Computed properties of CoGa2Al6 (P-62m)

The starting structure is a calculated one from the Alexandria database (agm005815863).

Our DFT code relaxed the cell in r2SCAN, with our DFT code's soft PAW datasets, plane waves to 500 eV, Gaussian smearing of 0.1 eV. A copy was also relaxed with PBEsol (our DFT code), the machine-learned potential SevenNet-0 and SCAN (VASP).

Computing times, on virtual CPUs of a shared AMD EPYC server
Method | k-points | One run
r2SCAN (our DFT code) | 5×5×9 | 29 s on 1 CPU
PBEsol (our DFT code) | 5×5×9 | 18 s on 1 CPU
SCAN (VASP) | 5×5×9 | not given
HSE06 (our DFT code) | 5×5×9 | 79 s on 4 CPUs
HISS (our DFT code) | 5×5×9 | 71 s on 4 CPUs
SevenNet-0 | n/a | under 1 s on 1 CPU
PBEsol+DMFT (w2dynamics) | 12×6×6 | not given
One run is the wall time to compute the 9-atom cell from scratch, at fixed geometry with those k-points, plus any analysis of its bands, orbitals and charges, which differs between methods. DMFT's k-points and times are for primitive cells, which can have fewer atoms, and one run covers its bands and all the iterations of its loop.

The properties listed below are for a state with no moment on Co. The density of states is a broadened average over interpolated bands, and can be 20% or more from the value at the Fermi level itself.

data_CoGa2Al6
_symmetry_space_group_name_H-M 'P-62m'
_symmetry_Int_Tables_number 189
_cell_length_a 6.833
_cell_length_b 6.833
_cell_length_c 3.467
_cell_angle_alpha 90
_cell_angle_beta 90
_cell_angle_gamma 120
loop_
_atom_site_label
_atom_site_fract_x
_atom_site_fract_y
_atom_site_fract_z
Al1 0 0.6374 0
Al2 0 0.2466 0.5
Co1 0 0 0
Ga1 0.3333 0.6667 0.5

Property | r2SCAN | PBEsol | SevenNet-0 | SCAN
Formation energy (eV/atom) | −0.127 | −0.184 | −0.198 | −0.194
Volume per atom (Å³) | 15.58 | 15.56 | 16.67 | 15.40
Bulk modulus (GPa) | n/a | 89 | n/a | n/a
Density of states at E_F (states/eV per atom) | 0.25 | 0.26 | n/a | 0.26
Shear modulus (GPa) | n/a | 48 | n/a | n/a
Debye temperature from elasticity (K) | n/a | 443 | n/a | n/a

It has no band gap in r2SCAN. It has none in HSE06 or HISS either. Dynamical mean-field theory (PBEsol+DMFT in w2dynamics; U = 7.3 eV and J = 0.88 eV on Co d) describes the paramagnet at 600 K. Such results depend on U and J. The paramagnet is a Fermi liquid. It has a mass enhancement of 1.1 and no large unscreened d moment.

At 0 K, PBEsol finds an imaginary vibration in a supercell of 144 atoms, which may only come from too few k-points, though PBEsol in the program Quantum ESPRESSO finds no imaginary vibration at the zone centre.